Relaxed structures: MgHg3Se4

The Mg and Hg atoms of MgHg3Se4 were arranged in different patterns on the sites that they share. All patterns used one cell of 16 atoms with 8 of these sites, and the atoms and the lattice relaxed.

MgHg3Se4 (Fmm2), relaxed in r2SCAN (VASP):
{"group": "Fmm2", "cell": {"a": 8.666, "b": 8.668, "c": 12.244}, "sites": [["Hg", "4a", 0, 0, 0.4999], ["Hg", "8b", 0.25, 0.25, 0.25], ["Mg", "4a", 0, 0, 0.0001], ["Se", "8c", 0, 0.2426, 0.1216], ["Se", "8d", 0.2425, 0, 0.8785]]}

MgHg3Se4 (Fmm2), relaxed in PBEsol (VASP):
{"group": "Fmm2", "cell": {"a": 8.614, "b": 8.617, "c": 12.189}, "sites": [["Hg", "4a", 0, 0, 0.4998], ["Hg", "8b", 0.25, 0.25, 0.25], ["Mg", "4a", 0, 0, 0.0002], ["Se", "8c", 0, 0.2445, 0.1223], ["Se", "8d", 0.2443, 0, 0.8777]]}

MgHg3Se4 (Pmm2), relaxed in r2SCAN (VASP):
{"group": "Pmm2", "cell": {"a": 4.349, "b": 8.66, "c": 6.106}, "sites": [["Hg", "1b", 0, 0.5, 0.9987], ["Hg", "2h", 0.5, 0.2445, 0.5007], ["Mg", "1a", 0, 0, 0.0031], ["Se", "1c", 0.5, 0, 0.2296], ["Se", "1d", 0.5, 0.5, 0.2542], ["Se", "2g", 0, 0.242, 0.7565]]}

MgHg3Se4 (Pmm2), relaxed in PBEsol (VASP):
{"group": "Pmm2", "cell": {"a": 4.324, "b": 8.612, "c": 6.073}, "sites": [["Hg", "1b", 0, 0.5, 0.9996], ["Hg", "2h", 0.5, 0.2454, 0.5006], ["Mg", "1a", 0, 0, 0.0025], ["Se", "1c", 0.5, 0, 0.2332], ["Se", "1d", 0.5, 0.5, 0.2536], ["Se", "2g", 0, 0.244, 0.755]]}

MgHg3Se4 (Amm2), relaxed in r2SCAN (VASP):
{"group": "Amm2", "cell": {"a": 4.35, "b": 8.667, "c": 12.213}, "sites": [["Hg", "2a", 0, 0, 0.4984], ["Hg", "4e", 0.5, 0.2474, 0.2503], ["Mg", "2a", 0, 0, 0.0022], ["Se", "2b", 0.5, 0, 0.1178], ["Se", "2b", 0.5, 0, 0.6245], ["Se", "4d", 0, 0.2427, 0.8782]]}

MgHg3Se4 (Amm2), relaxed in PBEsol (VASP):
{"group": "Amm2", "cell": {"a": 4.327, "b": 8.615, "c": 12.147}, "sites": [["Hg", "2a", 0, 0, 0.4983], ["Hg", "4e", 0.5, 0.2484, 0.2503], ["Mg", "2a", 0, 0, 0.0025], ["Se", "2b", 0.5, 0, 0.1196], ["Se", "2b", 0.5, 0, 0.6242], ["Se", "4d", 0, 0.244, 0.8774]]}

MgHg3Se4 (Pc), relaxed in PBEsol (VASP):
{"group": "Pc", "cell": {"a": 7.458, "b": 8.612, "c": 7.482, "beta": 109.62}, "sites": [["Hg", "2a", 0.0008, 0.3706, 0.0002], ["Hg", "2a", 0.4979, 0.3729, 0.4983], ["Hg", "2a", 0.4992, 0.122, 0], ["Mg", "2a", 0.0034, 0.125, 0.503], ["Se", "2a", 0.1203, 0.1169, 0.8694], ["Se", "2a", 0.1206, 0.3715, 0.378], ["Se", "2a", 0.6226, 0.3745, 0.8746], ["Se", "2a", 0.6352, 0.1257, 0.3766]]}
